Crystal record: BaPb2O3 (Immm)

BaPb2O3 was built from BaSr2O3 (Immm) by replacing Sr by Pb.

Structure relaxed by HSE06 in our DFT code. Relaxed separately: r2SCAN (our DFT code) and Hartree-Fock+SOC (our DFT code).

Computing times, on virtual CPUs of a shared AMD EPYC server
Method | k-points | One run
HSE06 (our DFT code) | 7×7×7 | 37 s on 4 CPUs
r2SCAN (our DFT code) | 7×7×7 | 39 s on 1 CPU
r2SCAN+rVV10 (our DFT code) | 7×7×7 | 22 s on 1 CPU
HLE17 (VASP) | 7×7×7 | not given
Hartree-Fock+SOC (our DFT code) | 5×5×5 | 3.8 min on 6 CPUs
One run is the wall time to compute the 6-atom cell from scratch, at fixed geometry with those k-points, plus any analysis of its bands, orbitals and charges, which differs between methods. Semilocal runs correct the energies, forces and stresses of Hartree-Fock+SOC (our DFT code) for a coarse k-mesh, and a single run's time leaves them out.

A machine-learned potential finds that this structure, once disturbed, distorts and gains at least 125 meV per atom. The Hartree-Fock+SOC k-mesh misses a band edge, which was reached by a step of 0.47 eV along the r2SCAN bands. Hartree-Fock is exact exchange with no correlation, and so no screening. Hartree-Fock typically makes a semiconductor's gap 5.9 eV too wide.

The crystal is orthorhombic (Immm). Its primitive cell in JSON:
{"lattice_angstrom": [[-3.7531, 0.0, 0.0], [0.0, 5.3188, 0.0], [1.8766, -2.6594, -5.6522]], "species": ["O", "O", "O", "Pb", "Pb", "Ba"], "fractional": [[0.0, 0.5, 0.0], [0.3267, 0.8267, 0.6534], [0.6733, 0.1733, 0.3466], [0.6689, 0.6689, 0.3378], [0.3311, 0.3311, 0.6622], [0.0, 0.0, 0.0]]}

Ba has 6 O at 2.66 to 2.71 Å; Pb has 6 O at 2.59 to 2.68 Å.

Property | HSE06 | r2SCAN | Hartree-Fock+SOC
Band gap (eV) | 1.56 | 1.15 | 6.98
Formation energy (eV/atom) | −1.382 | −1.615 | n/a
Volume per atom (Å³) | 18.80 | 18.86 | 19.83
Harmonic-mean electron mass (m_e) | n/a | 0.299 | n/a
Harmonic-mean hole mass (m_e) | n/a | 0.40 | n/a
Highest TO phonon at Γ (cm⁻¹) | 309 | 308 | 334

In HSE06 the gap is indirect.

At 0 K, HSE06 finds it unstable, with imaginary vibration at the zone centre (down to 245i cm⁻¹).